Magnetic moments of Gd2Ru12As7 (P-3)

The starting structure is that of Tb2Rh12P7 (P-3), with Tb replaced by Gd, P replaced by As, and Rh replaced by Ru.

Method
VASP relaxed the atoms and the lattice in PBE+U, with PBE PAW potentials (As, Ru_pv, Gd), a 520 eV cutoff, Gaussian smearing of 0.1 eV, U = 6 eV on Gd f and 3×3×7 k-points along the computed cell's own vectors. The spins are collinear and spin–orbit coupling is left out, so no moment has an orbital part. An atom's moment is the part within a sphere round it, so the atoms' moments needn't add up to the cell's. In a test, a search of spin orders like the one below ended with antiparallel spins for three in four known antiferromagnets, and with parallel ones for seven in eight ferromagnets.

Computing times, on virtual CPUs of a shared server
Method | k-points | Work | Runs | Total CPU time
PBE+U (VASP) | 3×3×7 | 1 cell of 21 atoms, relaxed | 3 | 4.6 h
A total includes any relaxation, mostly from another method's geometry, and further runs for band edges, spin states, other properties or references, whose cells and meshes can differ.

A machine-learned potential finds that the relaxed structure, once disturbed, distorts and gains about 28 meV per atom or more. The PBE+U formation energy is against the pure elements, each relaxed by the same method, and has no fitted corrections. In a test on known compounds, such values lay typically 0.05 eV per atom from measured enthalpies, and over 0.18 in one case of ten. It doesn't show whether the crystal is stable against other compounds.

Structure
The crystal is trigonal (P-3). Its 21-atom cell in fractional coordinates:
a, b, c = 9.844, 9.844, 3.987 Å; α, β, γ = 90°, 90°, 120°
As 0 0 0.5
As 0.8832 0.5937 0.7498
As 0.4063 0.2895 0.7498
As 0.7105 0.1168 0.7498
As 0.1168 0.4063 0.2502
As 0.5937 0.7105 0.2502
As 0.2895 0.8832 0.2502
Ru 0.1164 0.8581 0.7493
Ru 0.1419 0.2583 0.7493
Ru 0.7417 0.8836 0.7493
Ru 0.8836 0.1419 0.2507
Ru 0.8581 0.7417 0.2507
Ru 0.2583 0.1164 0.2507
Ru 0.619 0.5618 0.753
Ru 0.4382 0.0572 0.753
Ru 0.9428 0.381 0.753
Ru 0.381 0.4382 0.247
Ru 0.5618 0.9428 0.247
Ru 0.0572 0.619 0.247
Gd 0.6667 0.3333 0.2527
Gd 0.3333 0.6667 0.7473

Spin moments in μB, in the same order of atoms:
PBE+U: 0.00 0.00 0.00 0.00 0.00 0.00 0.00 −0.02 −0.02 −0.02 −0.02 −0.02 −0.02 −0.04 −0.04 −0.04 −0.04 −0.04 −0.04 6.90 6.90

Results
Net spin moment of the 21-atom cell: PBE+U gives 14.06 μB
Formation energy: PBE+U gives −0.352 eV/atom
Volume: PBE+U gives 15.93 Å³ per atom

In PBE+U the state given has parallel spins, and no gap or one of under 0.1 eV. Its spins started with sizes of 7 μB on Gd. The crystal was first relaxed from a start with parallel spins, and one other pattern of signs was then tried at that geometry. The first state is the one given. The other had antiparallel spins that cancel, and lay within 1 meV per atom of Gd of it, above or below. So small a difference leaves the true order open. The relaxation kept the symmetry of the atoms and their starting spins. Any distortions of under 0.02 Å were then averaged out.